Relaxed structures: Sr2ZnN2

Hydrostatic pressure was applied to Sr2ZnN2. The atoms and the lattice relaxed at each pressure.

Sr2ZnN2 (I4/mmm), relaxed in PBEsol (VASP):
{"group": "I4/mmm", "cell": {"a": 3.826, "c": 12.713}, "sites": [["N", "4e", 0, 0, 0.1434], ["Sr", "4e", 0, 0, 0.3416], ["Zn", "2a", 0, 0, 0]]}

Sr2ZnN2 (I4/mmm), relaxed in WC (GPAW):
{"group": "I4/mmm", "cell": {"a": 3.823, "c": 12.714}, "sites": [["N", "4e", 0, 0, 0.1432], ["Sr", "4e", 0, 0, 0.3417], ["Zn", "2a", 0, 0, 0]]}

Sr2ZnN2 (I4/mmm), relaxed in PBE+D4 (CP2K):
{"group": "I4/mmm", "cell": {"a": 3.864, "c": 12.842}, "sites": [["N", "4e", 0, 0, 0.1435], ["Sr", "4e", 0, 0, 0.3418], ["Zn", "2a", 0, 0, 0]]}

Sr2ZnN2 (I4/mmm), at 5 GPa, relaxed in PBEsol (VASP):
{"group": "I4/mmm", "cell": {"a": 3.74, "c": 12.521}, "sites": [["N", "4e", 0, 0, 0.1443], ["Sr", "4e", 0, 0, 0.3428], ["Zn", "2a", 0, 0, 0]]}

Sr2ZnN2 (I4/mmm), at 5 GPa, relaxed in PBE+D4 (CP2K):
{"group": "I4/mmm", "cell": {"a": 3.77, "c": 12.637}, "sites": [["N", "4e", 0, 0, 0.1444], ["Sr", "4e", 0, 0, 0.343], ["Zn", "2a", 0, 0, 0]]}

Sr2ZnN2 (I4/mmm), at 10 GPa, relaxed in PBEsol (VASP):
{"group": "I4/mmm", "cell": {"a": 3.675, "c": 12.35}, "sites": [["N", "4e", 0, 0, 0.1451], ["Sr", "4e", 0, 0, 0.3438], ["Zn", "2a", 0, 0, 0]]}

Sr2ZnN2 (I4/mmm), at 10 GPa, relaxed in PBE+D4 (CP2K):
{"group": "I4/mmm", "cell": {"a": 3.701, "c": 12.453}, "sites": [["N", "4e", 0, 0, 0.1452], ["Sr", "4e", 0, 0, 0.344], ["Zn", "2a", 0, 0, 0]]}

Sr2ZnN2 (I4/mmm), at 20 GPa, relaxed in PBEsol (VASP):
{"group": "I4/mmm", "cell": {"a": 3.582, "c": 12.041}, "sites": [["N", "4e", 0, 0, 0.1469], ["Sr", "4e", 0, 0, 0.3459], ["Zn", "2a", 0, 0, 0]]}

Sr2ZnN2 (I4/mmm), at 20 GPa, relaxed in WC (GPAW):
{"group": "I4/mmm", "cell": {"a": 3.581, "c": 12.05}, "sites": [["N", "4e", 0, 0, 0.1466], ["Sr", "4e", 0, 0, 0.3458], ["Zn", "2a", 0, 0, 0]]}

Sr2ZnN2 (I4/mmm), at 20 GPa, relaxed in PBE+D4 (CP2K):
{"group": "I4/mmm", "cell": {"a": 3.602, "c": 12.128}, "sites": [["N", "4e", 0, 0, 0.1471], ["Sr", "4e", 0, 0, 0.3461], ["Zn", "2a", 0, 0, 0]]}
